Relaxed structures: PtSSe

A second layer was laid on a sheet of PtSSe, in different stackings. The atoms and the in-plane lattice relaxed, and the threefold axis kept the layers from sliding.

A sheet of PtSSe, relaxed in PBE+D3(BJ) (VASP):
3
Lattice="3.6191 0 0 -1.8095 3.1342 0 0 0 15.489" pbc="T T F"
Se 0 0 6.457
Pt 1.81 1.045 7.813
S 0 2.089 9.03

A sheet of PtSSe, two layers, parallel, Se over Se, relaxed in PBE+D3(BJ) (VASP):
6
Lattice="3.6435 0 0 -1.8218 3.1554 0 0 0 21.1454" pbc="T T F"
Se 1.822 1.052 6.865
Pt 0 2.104 8.218
S 0 0 9.406
Se 1.822 1.052 11.746
Pt 0 2.104 13.063
S 0 0 14.278

A sheet of PtSSe, two layers, turned 180°, Se over Pt, relaxed in PBE+D3(BJ) (VASP):
6
Lattice="3.6296 0 0 -1.8148 3.1433 0 0 0 21.1454" pbc="T T F"
Se 1.815 1.048 6.673
Pt 0 2.096 8.026
S 0 0 9.235
Se 0 2.096 11.918
Pt 1.815 1.048 13.254
S 0 0 14.469

A sheet of PtSSe, two layers, turned 180°, Se over S, relaxed in PBE+D3(BJ) (VASP):
6
Lattice="3.6187 0 0 -1.8094 3.1339 0 0 0 21.8454" pbc="T T F"
Se 1.809 1.045 6.574
Pt 0 2.089 7.932
S 0 0 9.144
Se 0 0 12.7
Pt 0 2.089 14.054
S 1.809 1.045 15.272

A sheet of PtSSe, two layers, turned 180°, Se over Se, relaxed in PBE+D3(BJ) (VASP):
6
Lattice="3.628 0 0 -1.814 3.1419 0 0 0 21.1454" pbc="T T F"
Se 1.814 1.047 6.693
Pt 0 2.095 8.049
S 0 0 9.251
Se 1.814 1.047 11.894
Pt 0 0 13.237
S 0 2.095 14.451
